Computed properties of TiW5Al2C4 (P3m1)

This crystal was derived from TiNb5Al2C4 (P3m1; itself made from Nb3AlC2 by substitution) by replacing Nb by W.

The geometry is from r2SCAN (our DFT code, 500 eV cutoff) under symmetry constraints. Single-point runs followed with the hybrid HSE06 (our DFT code). Values from PBEsol (our DFT code) follow a separate relaxation.

Computing times, on virtual CPUs of a shared AMD EPYC server
Method | k-points | One run
r2SCAN (our DFT code) | 12×12×2 | 86 s on 1 CPU
PBEsol (our DFT code) | 12×12×2 | 43 s on 1 CPU
mBEEF (VASP) | 12×12×2 | not given
r2SCAN+rVV10 (our DFT code) | 12×12×2 | 45 s on 1 CPU
HSE06 (our DFT code) | 11×11×2 | 77 s on 6 CPUs
One run is the wall time to compute the 12-atom cell from scratch, at fixed geometry with those k-points, plus any analysis of its bands, orbitals and charges, which differs between methods.

The formation energy's elemental references include diamond-cubic C. HSE06 tends to make a metal's bands too wide and its moments too large, so a GGA is often nearer to measurement. The density of states is a broadened average over interpolated bands, and can be 20% or more from the value at the Fermi level itself.

The crystal is trigonal (P3m1). Its primitive cell in POSCAR format:
TiW5Al2C4
1.0
3.0228 0 0
-1.5114 2.6178 0
0 0 18.7947
C Al Ti W
4 2 1 5
Direct
0.3333 0.6667 0.4303
0.6667 0.3333 0.9298
0.3333 0.6667 0.069
0.6667 0.3333 0.5695
0 0 0.7489
0 0 0.2505
0.3333 0.6667 0.8698
0.6667 0.3333 0.3694
0.3333 0.6667 0.6334
0.6667 0.3333 0.1345
0 0 0.4985
0 0 0.9965

Formation energy (eV/atom): r2SCAN gives −0.073, PBEsol gives −0.103
Volume per atom (Å³): r2SCAN gives 12.39, PBEsol gives 12.25
Bulk modulus (GPa): PBEsol gives 239
Density of states within 0.4 eV of E_F (states/eV per atom): r2SCAN gives 0.58, HSE06 gives 0.49, PBEsol gives 0.59
Shear modulus (GPa): PBEsol gives 114
Debye temperature from elasticity (K): PBEsol gives 443

It has no band gap in r2SCAN, and the states at the Fermi level are mainly W d. It has none in HSE06 either.

At 0 K, PBEsol finds an imaginary vibration in a supercell of 600 atoms, which may only come from too few k-points.